Relaxed structures: SrSnCO

In SrSnCO, every Sn atom was replaced by Ge, Zr or Hf. Each began in the structure of SrSnCO, and the atoms and the lattice relaxed within its symmetry.

SrGeCO (P3m1), held on the lattice of SrSnCO, relaxed in PBEsol (VASP):
{"group": "P3m1", "cell": {"a": 3.742, "c": 6.15}, "sites": [["C", "1a", 0, 0, 0.4403], ["Ge", "1b", "1/3", "2/3", 0.5131], ["O", "1b", "1/3", "2/3", 0.8262], ["Sr", "1a", 0, 0, 0.9704]]}
